Relaxed structures: TiGeO4

In TiGeO4, a fraction x of the Ti atoms was replaced by Zr. Every composition used one cell of 12 atoms with 2 of these sites, and the atoms and the lattice relaxed.

TiGeO4 (Cmmm), relaxed in r2SCAN+D3(BJ)-ATM:
{"group": "Cmmm", "cell": {"a": 6.371, "b": 6.407, "c": 2.891}, "sites": [["Ge", "2a", 0, 0, 0], ["O", "4g", 0.2003, 0.5, 0], ["O", "4j", 0, 0.1903, 0.5], ["Ti", "2c", 0, 0.5, 0.5]]}

ZrTiGe2O8 (Immm), relaxed in r2SCAN+D3(BJ)-ATM:
{"group": "Immm", "cell": {"a": 5.948, "b": 6.432, "c": 6.56}, "sites": [["Ge", "4e", 0.248, 0, 0], ["O", "4i", 0, 0, 0.1844], ["O", "4j", 0, 0.5, 0.3134], ["O", "8n", 0.2344, 0.2946, 0], ["Ti", "2d", 0, 0.5, 0], ["Zr", "2c", 0, 0, 0.5]]}

ZrGeO4 (Cmmm), relaxed in r2SCAN+D3(BJ)-ATM:
{"group": "Cmmm", "cell": {"a": 6.512, "b": 6.666, "c": 3.058}, "sites": [["Ge", "2a", 0, 0, 0], ["O", "4g", 0.2122, 0.5, 0], ["O", "4j", 0, 0.1827, 0.5], ["Zr", "2c", 0, 0.5, 0.5]]}
